Relaxed structures: TaNbMo2P4

In TaNbMo2P4, every Nb atom was replaced by Ti, Zr or Hf. Each began in the structure of TaNbMo2P4, and the atoms and the lattice relaxed within its symmetry.

TaNbMo2P4 (Amm2), relaxed in PBEsol (our DFT code):
{"group": "Amm2", "cell": {"a": 3.242, "b": 6.481, "c": 11.276}, "sites": [["Mo", "2a", 0, 0, 0.998], ["Mo", "2b", 0.5, 0, 0.252], ["Nb", "2b", 0.5, 0, 0.75], ["P", "4d", 0, 0.2473, 0.3332], ["P", "4e", 0.5, 0.2415, 0.0838], ["Ta", "2a", 0, 0, 0.4995]]}

TaNbMo2P4 (Amm2), relaxed in AM05 (VASP):
{"group": "Amm2", "cell": {"a": 3.234, "b": 6.48, "c": 11.25}, "sites": [["Mo", "2a", 0, 0, 0.9977], ["Mo", "2b", 0.5, 0, 0.252], ["Nb", "2b", 0.5, 0, 0.75], ["P", "4d", 0, 0.2465, "1/3"], ["P", "4e", 0.5, 0.2408, 0.0836], ["Ta", "2a", 0, 0, 0.4997]]}

TaNbMo2P4 (Amm2), relaxed in BEEF-vdW (VASP):
{"group": "Amm2", "cell": {"a": 3.276, "b": 6.53, "c": 11.392}, "sites": [["Mo", "2a", 0, 0, 0.9981], ["Mo", "2b", 0.5, 0, 0.2521], ["Nb", "2b", 0.5, 0, 0.75], ["P", "4d", 0, 0.2475, 0.3331], ["P", "4e", 0.5, 0.2419, 0.0838], ["Ta", "2a", 0, 0, 0.4993]]}

TaNbMo2P4 (Amm2), relaxed in r2SCAN+SOC (our DFT code):
{"group": "Amm2", "cell": {"a": 3.276, "b": 6.489, "c": 11.394}, "sites": [["Mo", "2a", 0, 0, 0.998], ["Mo", "2b", 0.5, 0, 0.2522], ["Nb", "2b", 0.5, 0, 0.75], ["P", "4d", 0, 0.2469, 0.3333], ["P", "4e", 0.5, 0.2415, 0.0836], ["Ta", "2a", 0, 0, 0.4993]]}

TaNbMo2P4 (Amm2), relaxed in HSE06 (our DFT code):
{"group": "Amm2", "cell": {"a": 3.245, "b": 6.485, "c": 11.285}, "sites": [["Mo", "2a", 0, 0, 0.9979], ["Mo", "2b", 0.5, 0, 0.2525], ["Nb", "2b", 0.5, 0, 0.7505], ["P", "4d", 0, 0.2473, 0.3329], ["P", "4e", 0.5, 0.2408, 0.0838], ["Ta", "2a", 0, 0, 0.499]]}

TaNbMo2P4 (Amm2), relaxed in optB88-vdW (CP2K):
{"group": "Amm2", "cell": {"a": 3.303, "b": 6.552, "c": 11.471}, "sites": [["Mo", "2a", 0, 0, 0.9983], ["Mo", "2b", 0.5, 0, 0.2517], ["Nb", "2b", 0.5, 0, 0.7504], ["P", "4d", 0, 0.247, 0.3334], ["P", "4e", 0.5, 0.2436, 0.0834], ["Ta", "2a", 0, 0, 0.4993]]}

TaTiMo2P4 (Amm2), relaxed in PBEsol (our DFT code):
{"group": "Amm2", "cell": {"a": 3.216, "b": 6.477, "c": 11.208}, "sites": [["Mo", "2a", 0, 0, 0.9992], ["Mo", "2b", 0.5, 0, 0.2527], ["P", "4d", 0, 0.249, 0.8317], ["P", "4e", 0.5, 0.2431, 0.0852], ["Ta", "2a", 0, 0, 0.4985], ["Ti", "2b", 0.5, 0, 0.7492]]}

TaTiMo2P4 (Amm2), relaxed in AM05 (VASP):
{"group": "Amm2", "cell": {"a": 3.205, "b": 6.475, "c": 11.173}, "sites": [["Mo", "2a", 0, 0, 0.9991], ["Mo", "2b", 0.5, 0, 0.2527], ["P", "4d", 0, 0.2492, 0.8317], ["P", "4e", 0.5, 0.2427, 0.0852], ["Ta", "2a", 0, 0, 0.4986], ["Ti", "2b", 0.5, 0, 0.7491]]}

TaTiMo2P4 (Amm2), relaxed in BEEF-vdW (VASP):
{"group": "Amm2", "cell": {"a": 3.252, "b": 6.523, "c": 11.334}, "sites": [["Mo", "2a", 0, 0, 0.9994], ["Mo", "2b", 0.5, 0, 0.2527], ["P", "4d", 0, 0.2491, 0.8318], ["P", "4e", 0.5, 0.2432, 0.0851], ["Ta", "2a", 0, 0, 0.4983], ["Ti", "2b", 0.5, 0, 0.7491]]}

TaTiMo2P4 (Amm2), relaxed in r2SCAN+SOC (our DFT code):
{"group": "Amm2", "cell": {"a": 3.254, "b": 6.478, "c": 11.343}, "sites": [["Mo", "2a", 0, 0, 0.9991], ["Mo", "2b", 0.5, 0, 0.2528], ["P", "4d", 0, 0.2499, 0.3322], ["P", "4e", 0.5, 0.2428, 0.0847], ["Ta", "2a", 0, 0, 0.4986], ["Ti", "2b", 0.5, 0, 0.7491]]}

TaTiMo2P4 (Amm2), relaxed in HSE06 (our DFT code):
{"group": "Amm2", "cell": {"a": 3.226, "b": 6.464, "c": 11.253}, "sites": [["Mo", "2a", 0, 0, 0.999], ["Mo", "2b", 0.5, 0, 0.2529], ["P", "4d", 0, 0.2498, 0.8319], ["P", "4e", 0.5, 0.2414, 0.085], ["Ta", "2a", 0, 0, 0.4987], ["Ti", "2b", 0.5, 0, 0.7489]]}

TaZrMo2P4 (Amm2), relaxed in PBEsol (our DFT code):
{"group": "Amm2", "cell": {"a": 3.271, "b": 6.561, "c": 11.453}, "sites": [["Mo", "2a", 0, 0, 0.9973], ["Mo", "2b", 0.5, 0, 0.2519], ["P", "4d", 0, 0.2379, 0.3355], ["P", "4e", 0.5, 0.2368, 0.0815], ["Ta", "2a", 0, 0, 0.501], ["Zr", "2b", 0.5, 0, 0.7492]]}

TaZrMo2P4 (Amm2), relaxed in AM05 (VASP):
{"group": "Amm2", "cell": {"a": 3.26, "b": 6.556, "c": 11.42}, "sites": [["Mo", "2a", 0, 0, 0.9972], ["Mo", "2b", 0.5, 0, 0.2519], ["P", "4d", 0, 0.2378, 0.3354], ["P", "4e", 0.5, 0.2365, 0.0815], ["Ta", "2a", 0, 0, 0.5011], ["Zr", "2b", 0.5, 0, 0.7492]]}

TaZrMo2P4 (Amm2), relaxed in BEEF-vdW (VASP):
{"group": "Amm2", "cell": {"a": 3.309, "b": 6.611, "c": 11.58}, "sites": [["Mo", "2a", 0, 0, 0.9975], ["Mo", "2b", 0.5, 0, 0.2519], ["P", "4d", 0, 0.2377, 0.3355], ["P", "4e", 0.5, 0.2371, 0.0814], ["Ta", "2a", 0, 0, 0.5008], ["Zr", "2b", 0.5, 0, 0.7493]]}

TaZrMo2P4 (Amm2), relaxed in r2SCAN+SOC (our DFT code):
{"group": "Amm2", "cell": {"a": 3.311, "b": 6.567, "c": 11.592}, "sites": [["Mo", "2a", 0, 0, 0.9974], ["Mo", "2b", 0.5, 0, 0.2521], ["P", "4d", 0, 0.2369, 0.3358], ["P", "4e", 0.5, 0.2365, 0.0811], ["Ta", "2a", 0, 0, 0.5009], ["Zr", "2b", 0.5, 0, 0.7491]]}

TaZrMo2P4 (Amm2), relaxed in HSE06 (our DFT code):
{"group": "Amm2", "cell": {"a": 3.283, "b": 6.557, "c": 11.489}, "sites": [["Mo", "2a", 0, 0, 0.9971], ["Mo", "2b", 0.5, 0, 0.2525], ["P", "4d", 0, 0.2372, 0.3356], ["P", "4e", 0.5, 0.2351, 0.0813], ["Ta", "2a", 0, 0, 0.5009], ["Zr", "2b", 0.5, 0, 0.7491]]}

TaHfMo2P4 (Amm2), relaxed in PBEsol (our DFT code):
{"group": "Amm2", "cell": {"a": 3.26, "b": 6.551, "c": 11.41}, "sites": [["Hf", "2b", 0.5, 0, 0.7489], ["Mo", "2a", 0, 0, 0.9975], ["Mo", "2b", 0.5, 0, 0.252], ["P", "4d", 0, 0.24, 0.335], ["P", "4e", 0.5, 0.2378, 0.082], ["Ta", "2a", 0, 0, 0.5009]]}

TaHfMo2P4 (Amm2), relaxed in AM05 (VASP):
{"group": "Amm2", "cell": {"a": 3.249, "b": 6.546, "c": 11.375}, "sites": [["Hf", "2b", 0.5, 0, 0.7489], ["Mo", "2a", 0, 0, 0.9974], ["Mo", "2b", 0.5, 0, 0.252], ["P", "4d", 0, 0.2399, 0.335], ["P", "4e", 0.5, 0.2374, 0.082], ["Ta", "2a", 0, 0, 0.501]]}

TaHfMo2P4 (Amm2), relaxed in BEEF-vdW (VASP):
{"group": "Amm2", "cell": {"a": 3.298, "b": 6.6, "c": 11.538}, "sites": [["Hf", "2b", 0.5, 0, 0.7489], ["Mo", "2a", 0, 0, 0.9978], ["Mo", "2b", 0.5, 0, 0.252], ["P", "4d", 0, 0.2398, 0.3351], ["P", "4e", 0.5, 0.2381, 0.0819], ["Ta", "2a", 0, 0, 0.5008]]}

TaHfMo2P4 (Amm2), relaxed in r2SCAN+SOC (our DFT code):
{"group": "Amm2", "cell": {"a": 3.297, "b": 6.552, "c": 11.537}, "sites": [["Hf", "2b", 0.5, 0, 0.7488], ["Mo", "2a", 0, 0, 0.9977], ["Mo", "2b", 0.5, 0, 0.2522], ["P", "4d", 0, 0.2396, 0.3352], ["P", "4e", 0.5, 0.2378, 0.0818], ["Ta", "2a", 0, 0, 0.5007]]}

TaHfMo2P4 (Amm2), relaxed in HSE06 (our DFT code):
{"group": "Amm2", "cell": {"a": 3.274, "b": 6.549, "c": 11.455}, "sites": [["Hf", "2b", 0.5, 0, 0.7488], ["Mo", "2a", 0, 0, 0.9973], ["Mo", "2b", 0.5, 0, 0.2525], ["P", "4d", 0, 0.2387, 0.3353], ["P", "4e", 0.5, 0.2359, 0.0816], ["Ta", "2a", 0, 0, 0.5009]]}

TaHfMo2P4 (Amm2), relaxed in optB88-vdW (CP2K):
{"group": "Amm2", "cell": {"a": 3.322, "b": 6.613, "c": 11.606}, "sites": [["Hf", "2b", 0.5, 0, 0.7492], ["Mo", "2a", 0, 0, 0.9983], ["Mo", "2b", 0.5, 0, 0.2517], ["P", "4d", 0, 0.2406, 0.3351], ["P", "4e", 0.5, 0.2404, 0.0818], ["Ta", "2a", 0, 0, 0.5003]]}

TaHfMo2P4 (Amm2), held on the lattice of TaNbMo2P4, relaxed in r2SCAN (our DFT code):
{"group": "Amm2", "cell": {"a": 3.276, "b": 6.49, "c": 11.393}, "sites": [["Hf", "2b", 0.5, 0, 0.7491], ["Mo", "2a", 0, 0, 0.9976], ["Mo", "2b", 0.5, 0, 0.2521], ["P", "4d", 0, 0.2398, 0.335], ["P", "4e", 0.5, 0.2379, 0.0817], ["Ta", "2a", 0, 0, 0.5011]]}

TaHfMo2P4 (Amm2), held on the lattice of TaNbMo2P4, relaxed in PBEsol (our DFT code):
{"group": "Amm2", "cell": {"a": 3.242, "b": 6.481, "c": 11.276}, "sites": [["Hf", "2b", 0.5, 0, 0.7492], ["Mo", "2a", 0, 0, 0.9975], ["Mo", "2b", 0.5, 0, 0.252], ["P", "4d", 0, 0.2404, 0.3348], ["P", "4e", 0.5, 0.238, 0.0819], ["Ta", "2a", 0, 0, 0.5012]]}

TaHfMo2P4 (Amm2), held on the lattice of TaNbMo2P4, relaxed in AM05 (VASP):
{"group": "Amm2", "cell": {"a": 3.233, "b": 6.48, "c": 11.25}, "sites": [["Hf", "2b", 0.5, 0, 0.7492], ["Mo", "2a", 0, 0, 0.9974], ["Mo", "2b", 0.5, 0, 0.252], ["P", "4d", 0, 0.2403, 0.3348], ["P", "4e", 0.5, 0.2376, 0.0819], ["Ta", "2a", 0, 0, 0.5013]]}

TaHfMo2P4 (Amm2), held on the lattice of TaNbMo2P4, relaxed in BEEF-vdW (VASP):
{"group": "Amm2", "cell": {"a": 3.276, "b": 6.53, "c": 11.392}, "sites": [["Hf", "2b", 0.5, 0, 0.7492], ["Mo", "2a", 0, 0, 0.9977], ["Mo", "2b", 0.5, 0, 0.252], ["P", "4d", 0, 0.2402, 0.3348], ["P", "4e", 0.5, 0.2382, 0.0818], ["Ta", "2a", 0, 0, 0.5011]]}

TaHfMo2P4 (Amm2), held on the lattice of TaNbMo2P4, relaxed in r2SCAN+SOC (our DFT code):
{"group": "Amm2", "cell": {"a": 3.275, "b": 6.489, "c": 11.394}, "sites": [["Hf", "2b", 0.5, 0, 0.7491], ["Mo", "2a", 0, 0, 0.9976], ["Mo", "2b", 0.5, 0, 0.2521], ["P", "4d", 0, 0.24, 0.335], ["P", "4e", 0.5, 0.238, 0.0817], ["Ta", "2a", 0, 0, 0.501]]}

TaHfMo2P4 (Amm2), held on the lattice of TaNbMo2P4, relaxed in HSE06 (our DFT code):
{"group": "Amm2", "cell": {"a": 3.245, "b": 6.485, "c": 11.285}, "sites": [["Hf", "2b", 0.5, 0, 0.7491], ["Mo", "2a", 0, 0, 0.9972], ["Mo", "2b", 0.5, 0, 0.2525], ["P", "4d", 0, 0.2393, 0.335], ["P", "4e", 0.5, 0.2362, 0.0817], ["Ta", "2a", 0, 0, 0.5012]]}
